CdAl2 (Immm)

The starting structure is that of Al (Fm-3m), with 1/3 of the Al replaced by Cd in one ordered arrangement.

PBEsol: plane-wave DFT (VASP), gave the structure
MACE-MPA-0: machine-learned potential, relaxed for itself

Computing times, on virtual CPUs of a shared server
Method | k-points | One run
PBEsol (VASP) | 13×13×13 | 77 s on 1 CPU
MACE-MPA-0 | n/a | under 1 s on 1 CPU
One run is the wall time to compute the 3-atom cell from scratch, at fixed geometry with those k-points, plus any analysis of its bands, orbitals and charges, which differs between methods.

The density of states is a broadened average over interpolated bands, and can be 20% or more from the value at the Fermi level itself. The Fermi velocity is from interpolated bands, which at times puts it 10 to 20% too low.

{"space_group": "Immm (No. 71)", "abc_angstrom": [2.88, 4.171, 9.15], "angles": [90, 90, 90], "sites": [["Al", "4i", 0, 0, 0.3272], ["Cd", "2a", 0, 0, 0]]}

Property | Method and value
Formation energy (eV/atom) | PBEsol gives 0.121, MACE-MPA-0 gives 0.146
Volume per atom (Å³) | PBEsol gives 18.32, MACE-MPA-0 gives 19.21
Bulk modulus (GPa) | PBEsol gives 70, MACE-MPA-0 gives 55
Density of states at E_F (states/eV per atom) | PBEsol gives 0.41
Shear modulus (GPa) | PBEsol gives 15, MACE-MPA-0 gives 10
Debye temperature from elasticity (K) | PBEsol gives 223, MACE-MPA-0 gives 182
Highest phonon at Γ (cm⁻¹) | PBEsol gives 245, MACE-MPA-0 gives 228
Mean Fermi velocity (10⁵ m/s) | PBEsol gives 12.6

It has no band gap in PBEsol.

At 0 K, PBEsol finds no imaginary vibration at the zone centre. In PBEsol it is unstable against its elements.